Relaxed structures: TiCrN

One point defect at a time was put into TiCrN: N vacancy; Cr vacancy; Ti-on-Cr antisite. The perfect cell has 24 atoms. Its lattice was held, and the atoms relaxed.

TiCrN (P4/nmm), relaxed in r2SCAN+rVV10:
{"group": "P4/nmm", "origin": 2, "cell": {"a": 2.941, "c": 7.088}, "sites": [["Cr", "2c", 0.25, 0.25, 0.0791], ["N", "2c", 0.25, 0.25, 0.3578], ["Ti", "2c", 0.25, 0.25, 0.6588]]}

A neutral N vacancy in TiCrN (P4/nmm), 24-atom cell, relaxed in r2SCAN:
{"group": "I4mm", "cell": {"a": 5.892, "c": 14.212}, "sites": [["Cr", "2a", 0, 0, 0.0446], ["Cr", "2a", 0, 0, 0.5377], ["Cr", "4b", 0, 0.5, 0.0404], ["Cr", "8c", 0.2484, 0.2484, 0.9601], ["N", "2a", 0, 0, 0.6777], ["N", "4b", 0, 0.5, 0.1787], ["N", "8c", 0.2486, 0.2486, 0.3202], ["Ti", "2a", 0, 0, 0.3361], ["Ti", "2a", 0, 0, 0.8295], ["Ti", "4b", 0, 0.5, 0.3259], ["Ti", "8c", 0.2448, 0.2448, 0.6713]]}

A neutral N vacancy in TiCrN (P4/nmm), 24-atom cell, relaxed in PBEsol:
{"group": "I4mm", "cell": {"a": 5.88, "c": 14.039}, "sites": [["Cr", "2a", 0, 0, 0.0438], ["Cr", "2a", 0, 0, 0.5378], ["Cr", "4b", 0, 0.5, 0.0406], ["Cr", "8c", 0.2479, 0.2479, 0.96], ["N", "2a", 0, 0, 0.6773], ["N", "4b", 0, 0.5, 0.1778], ["N", "8c", 0.2488, 0.2488, 0.3212], ["Ti", "2a", 0, 0, 0.3351], ["Ti", "2a", 0, 0, 0.8278], ["Ti", "4b", 0, 0.5, 0.3241], ["Ti", "8c", 0.2445, 0.2445, 0.6727]]}

A neutral N vacancy in TiCrN (P4/nmm), 24-atom cell, relaxed in r2SCAN+rVV10:
{"group": "I4mm", "cell": {"a": 5.881, "c": 14.176}, "sites": [["Cr", "2a", 0, 0, 0.045], ["Cr", "2a", 0, 0, 0.5377], ["Cr", "4b", 0, 0.5, 0.0404], ["Cr", "8c", 0.2484, 0.2484, 0.9601], ["N", "2a", 0, 0, 0.6777], ["N", "4b", 0, 0.5, 0.1788], ["N", "8c", 0.2486, 0.2486, 0.3202], ["Ti", "2a", 0, 0, 0.3358], ["Ti", "2a", 0, 0, 0.8296], ["Ti", "4b", 0, 0.5, 0.3262], ["Ti", "8c", 0.2451, 0.2451, 0.6711]]}

A neutral Cr vacancy in TiCrN (P4/nmm), 24-atom cell, spin-polarized, relaxed in r2SCAN (doubtful):
{"group": "I4mm", "cell": {"a": 5.892, "c": 14.212}, "sites": [["Cr", "2a", 0, 0, 0.5401], ["Cr", "4b", 0, 0.5, 0.0398], ["Cr", "8c", 0.2453, 0.2453, 0.9604], ["N", "2a", 0, 0, 0.1829], ["N", "2a", 0, 0, 0.6775], ["N", "4b", 0, 0.5, 0.1774], ["N", "8c", 0.2494, 0.2494, 0.8205], ["Ti", "2a", 0, 0, 0.3294], ["Ti", "2a", 0, 0, 0.8207], ["Ti", "4b", 0, 0.5, 0.3235], ["Ti", "8c", 0.2437, 0.2437, 0.1762]]}

A neutral Cr vacancy in TiCrN (P4/nmm), 24-atom cell, spin-polarized, relaxed in PBEsol:
{"group": "I4mm", "cell": {"a": 5.88, "c": 14.039}, "sites": [["Cr", "2a", 0, 0, 0.5376], ["Cr", "4b", 0, 0.5, 0.0374], ["Cr", "8c", 0.2485, 0.2485, 0.9611], ["N", "2a", 0, 0, 0.1819], ["N", "2a", 0, 0, 0.6747], ["N", "4b", 0, 0.5, 0.175], ["N", "8c", 0.2495, 0.2495, 0.8232], ["Ti", "2a", 0, 0, 0.3314], ["Ti", "2a", 0, 0, 0.8229], ["Ti", "4b", 0, 0.5, 0.3243], ["Ti", "8c", 0.2439, 0.2439, 0.1753]]}

A neutral Cr vacancy in TiCrN (P4/nmm), 24-atom cell, spin-polarized, relaxed in r2SCAN+rVV10 (doubtful):
{"group": "I4mm", "cell": {"a": 5.881, "c": 14.176}, "sites": [["Cr", "2a", 0, 0, 0.5399], ["Cr", "4b", 0, 0.5, 0.0397], ["Cr", "8c", 0.2452, 0.2452, 0.9605], ["N", "2a", 0, 0, 0.1827], ["N", "2a", 0, 0, 0.6774], ["N", "4b", 0, 0.5, 0.1775], ["N", "8c", 0.2494, 0.2494, 0.8205], ["Ti", "2a", 0, 0, 0.3297], ["Ti", "2a", 0, 0, 0.821], ["Ti", "4b", 0, 0.5, 0.3239], ["Ti", "8c", 0.2438, 0.2438, 0.1759]]}

A neutral Ti-on-Cr antisite in TiCrN (P4/nmm), 24-atom cell, relaxed in r2SCAN:
{"group": "I4mm", "cell": {"a": 5.892, "c": 14.212}, "sites": [["Cr", "2a", 0, 0, 0.5399], ["Cr", "4b", 0, 0.5, 0.0385], ["Cr", "8c", 0.2419, 0.2419, 0.4594], ["N", "2a", 0, 0, 0.1799], ["N", "2a", 0, 0, 0.6789], ["N", "4b", 0, 0.5, 0.1781], ["N", "8c", 0.2497, 0.2497, 0.8214], ["Ti", "2a", 0, 0, 0.0373], ["Ti", "2a", 0, 0, 0.3276], ["Ti", "2a", 0, 0, 0.828], ["Ti", "4b", 0, 0.5, 0.3281], ["Ti", "8c", 0.2486, 0.2486, 0.674]]}

A neutral Ti-on-Cr antisite in TiCrN (P4/nmm), 24-atom cell, relaxed in PBEsol:
{"group": "I4mm", "cell": {"a": 5.88, "c": 14.039}, "sites": [["Cr", "2a", 0, 0, 0.5402], ["Cr", "4b", 0, 0.5, 0.0389], ["Cr", "8c", 0.2421, 0.2421, 0.4592], ["N", "2a", 0, 0, 0.1799], ["N", "2a", 0, 0, 0.678], ["N", "4b", 0, 0.5, 0.1771], ["N", "8c", 0.2497, 0.2497, 0.8224], ["Ti", "2a", 0, 0, 0.0373], ["Ti", "2a", 0, 0, 0.3262], ["Ti", "2a", 0, 0, 0.8257], ["Ti", "4b", 0, 0.5, 0.3258], ["Ti", "8c", 0.2489, 0.2489, 0.6757]]}

A neutral Ti-on-Cr antisite in TiCrN (P4/nmm), 24-atom cell, relaxed in r2SCAN+rVV10:
{"group": "I4mm", "cell": {"a": 5.881, "c": 14.176}, "sites": [["Cr", "2a", 0, 0, 0.5399], ["Cr", "4b", 0, 0.5, 0.0386], ["Cr", "8c", 0.242, 0.242, 0.4594], ["N", "2a", 0, 0, 0.18], ["N", "2a", 0, 0, 0.679], ["N", "4b", 0, 0.5, 0.1781], ["N", "8c", 0.2497, 0.2497, 0.8214], ["Ti", "2a", 0, 0, 0.0372], ["Ti", "2a", 0, 0, 0.3277], ["Ti", "2a", 0, 0, 0.8282], ["Ti", "4b", 0, 0.5, 0.3282], ["Ti", "8c", 0.2486, 0.2486, 0.6738]]}
